Relaxed structures: InMnI3

Films of InMnI3 were cut with (001) or (110) faces. Each has the bulk's composition, and bare surfaces. Indices refer to the conventional cell of the ordered crystal (C2/m). The in-plane lattice was held at the bulk's, and all atoms relaxed.

The (001) surface of InMnI3 (C2/m), 10.6 Å film, spin-polarized, not the ground state, relaxed in PBEsol:
20
Lattice="8.5657 -0.1102 0 -2.193 8.281 0 0 0 21.1461" pbc="T T F"
I -1.051 7.39 6.34
I 0.521 3.471 6.465
I 3.133 6.821 6.465
In 5.669 2.149 7.052
Mn 1.159 1.372 7.864
Mn 5.324 6.712 7.864
In 0.848 5.909 8.697
I 7.48 0.737 9.33
I 3.375 1.281 9.256
I 5.952 4.586 9.256
I -0.951 7.313 11.816
I 0.577 3.464 11.89
I 3.154 6.768 11.89
In 5.681 2.14 12.449
Mn 1.204 1.337 13.282
Mn 5.369 6.677 13.282
In 0.86 5.9 14.095
I 3.396 1.229 14.681
I 6.008 4.578 14.681
I 7.579 0.659 14.806

The (110) surface of InMnI3 (C2/m), 8.5 Å film, spin-polarized, not the ground state, relaxed in PBEsol:
10
Lattice="5.3505 0.0101 0 -0.0701 8.5655 0 0 0 20.2893" pbc="T T F"
I 1.219 1.351 6.682
I 3.957 5.044 7.891
Mn 5.168 2.751 8.366
In 1.06 7.333 8.722
I 3.911 0.693 9.701
I 1.275 3.487 10.588
In 4.055 5.413 11.568
Mn 0.018 1.43 11.923
I 1.158 7.702 12.398
I 3.966 2.83 13.607
